Relaxed structures: ZrSe3

Shear strain was applied to ZrSe3 between [010] and [100]. The strain is the decrease of the right angle between them, in hundredths of a radian. Only the atoms relaxed in the strained cells.

ZrSe3 (P21/m), +0.75% shear strain between [010] and [100], relaxed in HSE06+D3 (VASP):
{"group": "P-1", "cell": {"a": 3.748, "b": 5.401, "c": 9.642, "alpha": 82.75, "beta": 89.95, "gamma": 89.57}, "sites": [["Se", "2i", 0.2471, 0.3904, 0.8248], ["Se", "2i", 0.25, 0.2622, 0.4472], ["Se", "2i", 0.2529, 0.9591, 0.821], ["Zr", "2i", 0.25, 0.7845, 0.3462]]}

ZrSe3 (P21/m), +0.75% shear strain between [010] and [100], relaxed in rev-vdW-DF2 (VASP):
{"group": "P-1", "cell": {"a": 3.75, "b": 5.422, "c": 9.465, "alpha": 82.58, "beta": 89.94, "gamma": 89.57}, "sites": [["Se", "2i", 0.2467, 0.3904, 0.835], ["Se", "2i", 0.2499, 0.2631, 0.4446], ["Se", "2i", 0.2532, 0.9504, 0.8271], ["Zr", "2i", 0.2501, 0.7854, 0.3418]]}

ZrSe3 (P21/m), +0.75% shear strain between [010] and [100], relaxed in r2SCAN+D3(BJ) (VASP):
{"group": "P-1", "cell": {"a": 3.759, "b": 5.426, "c": 9.477, "alpha": 82.54, "beta": 89.94, "gamma": 89.57}, "sites": [["Se", "2i", 0.2469, 0.3864, 0.8333], ["Se", "2i", 0.2499, 0.2629, 0.4457], ["Se", "2i", 0.253, 0.9556, 0.8268], ["Zr", "2i", 0.2501, 0.7853, 0.3432]]}

ZrSe3 (P21/m), +1.5% shear strain between [010] and [100], relaxed in HSE06+D3 (VASP):
{"group": "P-1", "cell": {"a": 3.748, "b": 5.401, "c": 9.642, "alpha": 82.75, "beta": 89.89, "gamma": 89.14}, "sites": [["Se", "2i", 0.2446, 0.3907, 0.8247], ["Se", "2i", 0.2499, 0.2621, 0.4472], ["Se", "2i", 0.2554, 0.9593, 0.8212], ["Zr", "2i", 0.2501, 0.7844, 0.3462]]}

ZrSe3 (P21/m), +1.5% shear strain between [010] and [100], relaxed in rev-vdW-DF2 (VASP):
{"group": "P-1", "cell": {"a": 3.75, "b": 5.422, "c": 9.465, "alpha": 82.58, "beta": 89.89, "gamma": 89.14}, "sites": [["Se", "2i", 0.2435, 0.3906, 0.835], ["Se", "2i", 0.2498, 0.2631, 0.4446], ["Se", "2i", 0.2563, 0.9504, 0.8272], ["Zr", "2i", 0.2501, 0.7854, 0.3418]]}

ZrSe3 (P21/m), +1.5% shear strain between [010] and [100], relaxed in r2SCAN+D3(BJ) (VASP):
{"group": "P-1", "cell": {"a": 3.759, "b": 5.426, "c": 9.477, "alpha": 82.54, "beta": 89.89, "gamma": 89.14}, "sites": [["Se", "2i", 0.2439, 0.3865, 0.8332], ["Se", "2i", 0.2499, 0.2629, 0.4457], ["Se", "2i", 0.2559, 0.9556, 0.8268], ["Zr", "2i", 0.2501, 0.7853, 0.3432]]}

ZrSe3 (P21/m), +2.25% shear strain between [010] and [100], relaxed in HSE06+D3 (VASP):
{"group": "P-1", "cell": {"a": 3.748, "b": 5.401, "c": 9.642, "alpha": 82.75, "beta": 89.84, "gamma": 88.71}, "sites": [["Se", "2i", 0.242, 0.3906, 0.8248], ["Se", "2i", 0.2499, 0.2621, 0.4472], ["Se", "2i", 0.2579, 0.9592, 0.8211], ["Zr", "2i", 0.2501, 0.7845, 0.3462]]}

ZrSe3 (P21/m), +2.25% shear strain between [010] and [100], relaxed in rev-vdW-DF2 (VASP):
{"group": "P-1", "cell": {"a": 3.751, "b": 5.422, "c": 9.465, "alpha": 82.58, "beta": 89.83, "gamma": 88.71}, "sites": [["Se", "2i", 0.2402, 0.3906, 0.8349], ["Se", "2i", 0.2497, 0.263, 0.4446], ["Se", "2i", 0.2595, 0.9504, 0.8272], ["Zr", "2i", 0.2502, 0.7855, 0.3417]]}

ZrSe3 (P21/m), +2.25% shear strain between [010] and [100], relaxed in r2SCAN+D3(BJ) (VASP):
{"group": "P-1", "cell": {"a": 3.759, "b": 5.426, "c": 9.477, "alpha": 82.53, "beta": 89.83, "gamma": 88.71}, "sites": [["Se", "2i", 0.2409, 0.3865, 0.8332], ["Se", "2i", 0.2498, 0.2629, 0.4457], ["Se", "2i", 0.2587, 0.9555, 0.8268], ["Zr", "2i", 0.2502, 0.7853, 0.3432]]}
